Relaxed structures: AgCl

In AgCl, every Ag atom was replaced by Na, Cu or Au. Each began in the structure of AgCl, and the atoms and the lattice relaxed within its symmetry.

AuCl (P63/mmc), unstable to distortion according to a learned potential, relaxed in PBE (VASP) (doubtful):
{"group": "P6_3/mmc", "cell": {"a": 4.293, "c": 7.715}, "sites": [["Au", "2d", "1/3", "2/3", 0.75], ["Cl", "2c", "1/3", "2/3", 0.25]]}

NaCl (P63mc), held on the lattice of AgCl, relaxed in PBE (VASP):
{"group": "P6_3mc", "cell": {"a": 4.3, "c": 6.925}, "sites": [["Cl", "2b", "1/3", "2/3", 0.3782], ["Na", "2b", "1/3", "2/3", 0.9978]]}
